Orthorhombic FeAlSe3 from first principles

FeAlSe3 was derived from FeCoSe3 (Cmc21) by replacing Co by Al.

How was it computed?
The geometry is from PBEsol (GPAW, 650 eV cutoff) under symmetry constraints. Single-point runs followed with r2SCAN (VASP). Values from the machine-learned potential SevenNet-l3i5 follow a separate relaxation.

Computing times, on virtual CPUs of a shared Intel Xeon server
Method | k-points | One run
PBEsol (GPAW) | 9×6×9 | 4.9 min on 8 CPUs
r2SCAN (VASP) | 9×6×9 | not given
HSE06 (VASP) | 5×4×5 | not given
SevenNet-l3i5 | n/a | under 1 s on 1 CPU
PBEsol+DMFT (w2dynamics) | 10×6×10 | not given
One run is the wall time to compute the 10-atom cell from scratch, at fixed geometry with those k-points, plus any analysis of its bands, orbitals and charges, which differs between methods. DMFT's k-points and times are for primitive cells, which can have fewer atoms, and one run covers its bands and all the iterations of its loop.

An atom moved by 1.1 Å as the cell relaxed, so its bonds may not be those that it was built with. The cell's proportions changed by 40% as it relaxed. A machine-learned potential finds that this structure, once disturbed, distorts and gains at least 7 meV per atom. Bulk FeAlSe3 was computed with parallel spins. At its relaxed geometry under PBEsol, one antiparallel start ends within 15 meV per magnetic atom, so the true order is left open.

Where are the atoms?
{"space_group": "Cmc21 (No. 36)", "abc_angstrom": [3.683, 16.467, 6.107], "angles": [90, 90, 90], "sites": [["Fe", "4a", 0, 0.3153, 0.0229], ["Al", "4a", 0, 0.0309, 0.0009], ["Se", "4a", 0, 0.1062, 0.6598], ["Se", "4a", 0, 0.2517, 0.3651], ["Se", "4a", 0, 0.5769, 0.2327]]}

What does the calculation predict?
Formation energy (eV/atom): PBEsol gives −0.434, SevenNet-l3i5 gives −0.424
Spin moment per atom (μB): PBEsol gives 0.16, r2SCAN gives 0.19
Volume per atom (Å³): PBEsol gives 18.52, SevenNet-l3i5 gives 19.68
Bulk modulus (GPa): SevenNet-l3i5 gives 37

It has no band gap in PBEsol, and the states at the Fermi level are mainly Fe d. Dynamical mean-field theory (PBEsol+DMFT in w2dynamics; U = 6.6 eV and J = 0.82 eV on Fe d; a static U of 3 eV on Se p) describes the paramagnet at 600 K. Such results depend on U and J, and some true Mott insulators stay metals. The paramagnet is a Fermi liquid. It has a mass enhancement of 1.6 and no large unscreened d moment.

What is known of its stability?
At 0 K, SevenNet-l3i5 finds no imaginary vibration in a supercell of 80 atoms.